Relaxed structures: InGaBiI

Films of InGaBiI with (10-10) faces were cut to different thicknesses. Each has the bulk's composition, and bare surfaces. The in-plane lattice was held at the bulk's, and all atoms relaxed.

InGaBiI (P63mc), relaxed in PBE (GPAW):
{"group": "P6_3mc", "cell": {"a": 5.166, "c": 13.04}, "sites": [["Bi", "2b", "1/3", "2/3", 0.5936], ["Ga", "2b", "1/3", "2/3", 0.3734], ["I", "2b", "1/3", "2/3", 0.8764], ["In", "2b", "1/3", "2/3", 0.1566]]}

The (10-10) surface of InGaBiI (P63mc), 4.4 Å film, relaxed in PBE (GPAW):
8
Lattice="5.1654 0 0 0 13.0407 0 0 0 14.4654" pbc="T T F"
I 2.583 1.459 5.526
Bi 2.583 5.66 5.95
In 0 4.372 6.857
Ga 0 1.55 7.058
Ga 2.583 8.07 7.408
In 2.583 10.892 7.609
Bi 0 12.181 8.515
I 0 7.979 8.939

The (10-10) surface of InGaBiI (P63mc), 8.8 Å film, relaxed in PBE (GPAW):
16
Lattice="5.1654 0 0 0 13.0407 0 0 0 18.8615" pbc="T T F"
I 2.583 0.953 5.832
Bi 2.583 5.363 6.024
Ga 2.583 8.134 6.592
In 2.583 10.987 7.161
Ga 0 1.737 7.38
In 0 4.713 7.528
I 0 8.303 8.164
Bi 0 11.973 8.346
Bi 0 5.452 10.515
I 0 1.782 10.698
In 0 11.234 11.333
Ga 0 8.258 11.482
In 2.583 4.467 11.7
Ga 2.583 1.614 12.27
Bi 2.583 11.883 12.838
I 2.583 7.473 13.029

The (10-10) surface of InGaBiI (P63mc), 13.2 Å film, relaxed in PBE (GPAW):
24
Lattice="5.1654 0 0 0 13.0407 0 0 0 23.2577" pbc="T T F"
I 2.583 0.278 4.944
Ga 0 1.586 6.327
Ga 2.583 7.827 6.661
Bi 2.583 4.931 6.8
In 2.583 10.793 6.814
Bi 0 11.926 7.843
I 0 8.248 8.21
In 0 5.076 8.423
I 0 2.067 9.995
In 0 11.231 10.731
Bi 0 5.727 11.335
Ga 0 8.555 11.539
Ga 2.583 2.035 11.719
Bi 2.583 12.247 11.923
In 2.583 4.711 12.526
I 2.583 8.587 13.263
In 2.583 11.597 14.835
I 2.583 1.727 15.047
Bi 2.583 5.406 15.414
In 0 4.273 16.444
Bi 0 11.452 16.458
Ga 0 1.306 16.596
Ga 2.583 8.106 16.931
I 0 6.798 18.314
